Trigonal Ag2CuBi3 from first principles

This crystal was modelled from Ag2CuIn3 (P3m1; itself made from Ag by substitution) by replacing In by Bi.

We optimised the atoms and lattice with plane-wave r2SCAN in VASP, keeping the symmetry. For comparison we relaxed it with PBEsol (GPAW) and the machine-learned potential PET-MAD-S 1.6.

Computing times, on virtual CPUs of a shared Intel Xeon server
Method | k-points | One run
r2SCAN (VASP) | 14×14×3 | not given
r2SCAN (GPAW) | 14×14×3 | 3.7 min on 8 CPUs
PBEsol (GPAW) | 14×14×3 | 1.8 min on 6 CPUs
OFR2 (VASP) | 14×14×3 | not given
PET-MAD-S 1.6 | n/a | under 1 s on 1 CPU
One run is the wall time to compute the 6-atom cell from scratch, at fixed geometry with those k-points, plus any analysis of its bands, orbitals and charges, which differs between methods.

A machine-learned potential finds that this structure, once disturbed, distorts and gains at least 98 meV per atom. The density of states is a broadened average over interpolated bands, and can be 20% or more from the value at the Fermi level itself.

Property | r2SCAN | PBEsol | PET-MAD-S 1.6
Formation energy (eV/atom) | 0.262 | 0.206 | 0.258
Volume per atom (Å³) | 24.44 | 23.27 | 24.56
Density of states at E_F (states/eV per atom) | 0.33 | 0.35 | n/a

It has no band gap in r2SCAN.

At 0 K, PET-MAD-S 1.6 finds it unstable, with imaginary vibration in a supercell of 24 atoms (down to 51i cm⁻¹). In r2SCAN it is unstable against its elements.

The crystal is trigonal (P3m1). Its primitive cell in extended XYZ format, in Å:
6
Lattice="3.4237 0 0 -1.7118 2.965 0 0 0 14.4457" pbc="T T T"
Cu 0 1.977 0.838
Ag 1.712 0.988 8.676
Ag 1.712 0.988 13.568
Bi 1.712 0.988 2.76
Bi 0 1.977 6.356
Bi 0 1.977 11.14